Crystal record: Na2YAsO4 (P2/m)

Na2YAsO4 was built from Na2YBiO4 (P2/m) by replacing Bi by As.

Method
We optimised the atoms and lattice with plane-wave r2SCAN, keeping the symmetry. For comparison we relaxed it with the hybrid HSE06 and PBEsol.

Computing times, on virtual CPUs of a shared AMD EPYC server
Method | k-points | One run
r2SCAN | 4×7×4 | 25 s on 1 CPU
PBEsol | 4×7×4 | 14 s on 1 CPU
r2SCAN+D3(BJ) | 4×7×4 | 13 s on 1 CPU
r2SCANh | 3×5×3 | 37 s on 1 CPU
HSE06 | 3×5×3 | 27 s on 1 CPU
One run is the wall time to compute the 8-atom cell from scratch, at fixed geometry with those k-points, plus any analysis of its bands, orbitals and charges, which differs between methods. Semilocal runs correct the energies, forces and stresses of r2SCANh and HSE06 for a coarse k-mesh, and a single run's time leaves them out.

A machine-learned potential finds that this structure, once disturbed, distorts and gains at least 113 meV per atom. The HSE06 k-mesh is coarse, which can put its gap about 0.05 eV off.

Structure
The crystal is monoclinic (P2/m). Its primitive cell in extended XYZ format, in Å:
8
Lattice="5.7857 0 0.0527 0 3.321 0 -1.9066 0 5.3648" pbc="T T T"
O 0.219 0 4.063
O 3.661 0 1.355
O 1.125 1.661 1.441
O 2.754 1.661 3.977
Na 0 0 0
Na -0.953 1.661 2.682
Y 2.893 1.661 0.026
As 1.94 0 2.709

Na has 6 O at 2.42 to 2.49 Å; Y has 6 O at 2.26 Å; As has 6 O at 2.19 to 2.24 Å.

Properties
Property | Method and value
Band gap (eV) | r2SCAN gives 1.71, HSE06 gives 2.31, PBEsol gives 1.45
Formation energy (eV/atom) | r2SCAN gives −2.094, HSE06 gives −1.948, PBEsol gives −2.018
Volume per atom (Å³) | r2SCAN gives 12.93, HSE06 gives 12.93, PBEsol gives 12.86
Bulk modulus (GPa) | HSE06 gives 97, PBEsol gives 93
Harmonic-mean electron mass (m_e) | r2SCAN gives 0.475, HSE06 gives 0.459, PBEsol gives 0.452
Harmonic-mean hole mass (m_e) | r2SCAN gives 1.03, HSE06 gives 0.96, PBEsol gives 1.00

In r2SCAN the gap is indirect; the valence edge is mainly O p and As s; the conduction edge is mainly As p.

Stability
At 0 K, r2SCAN finds it unstable, with imaginary vibration at the zone centre (down to 313i cm⁻¹).